WTaMoCo5 (Cm)

WTaMoCo5 was derived from WMo2Ru5 (Fmm2) by replacing 50% of the Mo by Ta in an ordered pattern, then replacing Ru by Co.

Structure relaxed by PBEsol in a DFT program. Relaxed separately: the hybrid HSE06, the machine-learned potential PET-OMat-S and r2SCAN.

Computing times, on virtual CPUs of a shared AMD EPYC server
Method | k-points | One run
PBEsol | 8×8×8 | 2 min on 1 CPU
r2SCAN | 8×8×8 | 1.8 min on 1 CPU
HSE06 | 7×7×7 | 2.5 min on 6 CPUs
PET-OMat-S | n/a | under 1 s on 1 CPU
One run is the wall time to compute the 8-atom cell from scratch, at fixed geometry with those k-points, plus any analysis of its bands, orbitals and charges, which differs between methods.

The properties listed below are for a state with no moment on Co. HSE06 tends to make a metal's bands too wide and its moments too large, so a GGA is often nearer to measurement. The density of states is a broadened average over interpolated bands, and can be 20% or more from the value at the Fermi level itself.

The crystal is monoclinic (Cm). Its primitive cell in fractional coordinates:
a, b, c = 6.116, 5.165, 4.931 Å; α, β, γ = 74.81°, 54.49°, 50.99°
Ta 0.9039 0.4517 0.5483
Mo 0.4463 0.9101 0.0899
Co 0.4908 0.4976 0.5024
Co 0.4342 0.4209 0.0708
Co 0.9259 0.9292 0.5791
Co 0.4894 0.0297 0.5047
Co 0.0239 0.4953 0.9703
W 0.0053 0.9851 0.0149

Formation energy (eV/atom): PBEsol gives −0.054, HSE06 gives 0.504, PET-OMat-S gives −0.029, r2SCAN gives 0.155
Volume per atom (Å³): PBEsol gives 12.15, HSE06 gives 12.13, PET-OMat-S gives 12.58, r2SCAN gives 12.28
Bulk modulus (GPa): PET-OMat-S gives 240, r2SCAN gives 276
Density of states at E_F (states/eV per atom): PBEsol gives 0.98, HSE06 gives 0.48, r2SCAN gives 0.94
Shear modulus (GPa): PET-OMat-S gives 85, r2SCAN gives 87
Debye temperature from elasticity (K): PET-OMat-S gives 376, r2SCAN gives 380

It has no band gap in PBEsol, and the states at the Fermi level are mainly Co d. It has none in HSE06 either.

At 0 K, r2SCAN finds no imaginary vibration at the zone centre.